Relaxed structures: Li2GeSe3

Biaxial strain was applied to Li2GeSe3 in the (001) plane. Positive strain is tensile. The atoms and the rest of the lattice relaxed, so that the only stress is the imposed one.

Li2GeSe3 (Imm2), relaxed in HSE06 (our DFT code):
{"group": "Imm2", "cell": {"a": 3.908, "b": 12.12, "c": 5.978}, "sites": [["Ge", "2a", 0, 0, 0.0399], ["Li", "4d", 0, 0.3337, 0.9997], ["Se", "2b", 0, 0.5, 0.2845], ["Se", "4d", 0, 0.1618, 0.2419]]}

Li2GeSe3 (Imm2), relaxed in rSCAN (GPAW):
{"group": "Imm2", "cell": {"a": 3.917, "b": 12.116, "c": 5.97}, "sites": [["Ge", "2a", 0, 0, 0.0397], ["Li", "4d", 0, 0.3339, 0.0003], ["Se", "2b", 0, 0.5, 0.2833], ["Se", "4d", 0, 0.1617, 0.2419]]}

Li2GeSe3 (Imm2), relaxed in PBEsol+D3 (SIESTA):
{"group": "Imm2", "cell": {"a": 3.929, "b": 12.0, "c": 5.822}, "sites": [["Ge", "2a", 0, 0, 0.0369], ["Li", "4d", 0, 0.3332, 0.0007], ["Se", "2b", 0, 0.5, 0.2705], ["Se", "4d", 0, 0.1652, 0.2494]]}

Li2GeSe3 (Imm2), -1% biaxial strain in the (001) plane, relaxed in HSE06 (our DFT code):
{"group": "Imm2", "cell": {"a": 3.869, "b": 11.998, "c": 6.044}, "sites": [["Ge", "2a", 0, 0, 0.0404], ["Li", "4d", 0, 0.3344, 0.9992], ["Se", "2b", 0, 0.5, 0.2861], ["Se", "4d", 0, 0.1629, 0.2413]]}

Li2GeSe3 (Imm2), -1% biaxial strain in the (001) plane, relaxed in PBEsol (our DFT code):
{"group": "Imm2", "cell": {"a": 3.863, "b": 11.892, "c": 5.997}, "sites": [["Ge", "2a", 0, 0, 0.9596], ["Li", "4d", 0, 0.3355, 0.0006], ["Se", "2b", 0, 0.5, 0.7177], ["Se", "4d", 0, 0.1648, 0.757]]}

Li2GeSe3 (Imm2), -1% biaxial strain in the (001) plane, relaxed in r2SCAN (our DFT code):
{"group": "Imm2", "cell": {"a": 3.88, "b": 11.993, "c": 6.027}, "sites": [["Ge", "2a", 0, 0, 0.9597], ["Li", "4d", 0, 0.3345, 0.0002], ["Se", "2b", 0, 0.5, 0.7157], ["Se", "4d", 0, 0.1629, 0.7583]]}

Li2GeSe3 (Imm2), -1% biaxial strain in the (001) plane, relaxed in rSCAN (GPAW):
{"group": "Imm2", "cell": {"a": 3.878, "b": 11.995, "c": 6.037}, "sites": [["Ge", "2a", 0, 0, 0.0403], ["Li", "4d", 0, 0.3347, 0.9999], ["Se", "2b", 0, 0.5, 0.285], ["Se", "4d", 0, 0.1628, 0.2413]]}

Li2GeSe3 (Imm2), -1% biaxial strain in the (001) plane, relaxed in TM (VASP):
{"group": "Imm2", "cell": {"a": 3.86, "b": 11.873, "c": 5.95}, "sites": [["Ge", "2a", 0, 0, 0.9639], ["Li", "4d", 0, 0.3344, 0.9979], ["Se", "2b", 0, 0.5, 0.7216], ["Se", "4d", 0, 0.1636, 0.7555]]}

Li2GeSe3 (Imm2), +1% biaxial strain in the (001) plane, relaxed in HSE06 (our DFT code):
{"group": "Imm2", "cell": {"a": 3.947, "b": 12.241, "c": 5.912}, "sites": [["Ge", "2a", 0, 0, 0.0394], ["Li", "4d", 0, 0.333, 0.0001], ["Se", "2b", 0, 0.5, 0.2829], ["Se", "4d", 0, 0.1607, 0.2425]]}

Li2GeSe3 (Imm2), +1% biaxial strain in the (001) plane, relaxed in PBEsol (our DFT code):
{"group": "Imm2", "cell": {"a": 3.941, "b": 12.132, "c": 5.851}, "sites": [["Ge", "2a", 0, 0, 0.9614], ["Li", "4d", 0, 0.3336, 0.9993], ["Se", "2b", 0, 0.5, 0.722], ["Se", "4d", 0, 0.1624, 0.7552]]}

Li2GeSe3 (Imm2), +1% biaxial strain in the (001) plane, relaxed in r2SCAN (our DFT code):
{"group": "Imm2", "cell": {"a": 3.959, "b": 12.235, "c": 5.893}, "sites": [["Ge", "2a", 0, 0, 0.9608], ["Li", "4d", 0, 0.3331, 0.9993], ["Se", "2b", 0, 0.5, 0.7191], ["Se", "4d", 0, 0.1607, 0.757]]}

Li2GeSe3 (Imm2), +1% biaxial strain in the (001) plane, relaxed in rSCAN (GPAW):
{"group": "Imm2", "cell": {"a": 3.956, "b": 12.237, "c": 5.903}, "sites": [["Ge", "2a", 0, 0, 0.0391], ["Li", "4d", 0, 0.3332, 0.0008], ["Se", "2b", 0, 0.5, 0.2816], ["Se", "4d", 0, 0.1606, 0.2426]]}

Li2GeSe3 (Imm2), +2% biaxial strain in the (001) plane, relaxed in HSE06 (our DFT code):
{"group": "Imm2", "cell": {"a": 3.986, "b": 12.362, "c": 5.845}, "sites": [["Ge", "2a", 0, 0, 0.039], ["Li", "4d", 0, 0.3325, 0.0005], ["Se", "2b", 0, 0.5, 0.2814], ["Se", "4d", 0, 0.1597, 0.2432]]}

Li2GeSe3 (Imm2), +2% biaxial strain in the (001) plane, relaxed in PBEsol (our DFT code):
{"group": "Imm2", "cell": {"a": 3.98, "b": 12.253, "c": 5.776}, "sites": [["Ge", "2a", 0, 0, 0.9623], ["Li", "4d", 0, 0.3327, 0.9987], ["Se", "2b", 0, 0.5, 0.7243], ["Se", "4d", 0, 0.1613, 0.7542]]}

Li2GeSe3 (Imm2), +2% biaxial strain in the (001) plane, relaxed in r2SCAN (our DFT code):
{"group": "Imm2", "cell": {"a": 3.998, "b": 12.356, "c": 5.824}, "sites": [["Ge", "2a", 0, 0, 0.0386], ["Li", "4d", 0, 0.3324, 0.0012], ["Se", "2b", 0, 0.5, 0.2791], ["Se", "4d", 0, 0.1597, 0.2437]]}

Li2GeSe3 (Imm2), +2% biaxial strain in the (001) plane, relaxed in LDA (GPAW):
{"group": "Imm2", "cell": {"a": 3.941, "b": 12.109, "c": 5.677}, "sites": [["Ge", "2a", 0, 0, 0.0361], ["Li", "4d", 0, 0.3323, 0.0022], ["Se", "2b", 0, 0.5, 0.2714], ["Se", "4d", 0, 0.162, 0.2478]]}

Li2GeSe3 (Imm2), +2% biaxial strain in the (001) plane, relaxed in rSCAN (GPAW):
{"group": "Imm2", "cell": {"a": 3.995, "b": 12.358, "c": 5.834}, "sites": [["Ge", "2a", 0, 0, 0.9614], ["Li", "4d", 0, 0.3326, 0.9988], ["Se", "2b", 0, 0.5, 0.7201], ["Se", "4d", 0, 0.1596, 0.7567]]}

Li2GeSe3 (Imm2), +2% biaxial strain in the (001) plane, relaxed in PBEsol+D3 (SIESTA):
{"group": "Imm2", "cell": {"a": 4.009, "b": 12.24, "c": 5.669}, "sites": [["Ge", "2a", 0, 0, 0.035], ["Li", "4d", 0, 0.3313, 0.002], ["Se", "2b", 0, 0.5, 0.2658], ["Se", "4d", 0, 0.163, 0.2514]]}

Li2GeSe3 (Imm2), +2% biaxial strain in the (001) plane, other dimensions held, relaxed in HSE06 (our DFT code):
{"group": "Imm2", "cell": {"a": 3.986, "b": 12.362, "c": 5.978}, "sites": [["Ge", "2a", 0, 0, 0.0406], ["Li", "4d", 0, 0.333, 0.9987], ["Se", "2b", 0, 0.5, 0.2871], ["Se", "4d", 0, 0.1598, 0.2413]]}

Li2GeSe3 (Imm2), +2% biaxial strain in the (001) plane, other dimensions held, relaxed in PBEsol (our DFT code):
{"group": "Imm2", "cell": {"a": 3.98, "b": 12.253, "c": 5.925}, "sites": [["Ge", "2a", 0, 0, 0.9603], ["Li", "4d", 0, 0.3338, 0.0004], ["Se", "2b", 0, 0.5, 0.7178], ["Se", "4d", 0, 0.1614, 0.7568]]}

Li2GeSe3 (Imm2), +2% biaxial strain in the (001) plane, other dimensions held, relaxed in r2SCAN (our DFT code):
{"group": "Imm2", "cell": {"a": 3.998, "b": 12.356, "c": 5.961}, "sites": [["Ge", "2a", 0, 0, 0.0402], ["Li", "4d", 0, 0.3332, 0.9996], ["Se", "2b", 0, 0.5, 0.2848], ["Se", "4d", 0, 0.1597, 0.2417]]}

Li2GeSe3 (Imm2), +2% biaxial strain in the (001) plane, other dimensions held, relaxed in rSCAN (GPAW):
{"group": "Imm2", "cell": {"a": 3.995, "b": 12.358, "c": 5.97}, "sites": [["Ge", "2a", 0, 0, 0.0402], ["Li", "4d", 0, 0.3334, 0.9997], ["Se", "2b", 0, 0.5, 0.2856], ["Se", "4d", 0, 0.1596, 0.2412]]}
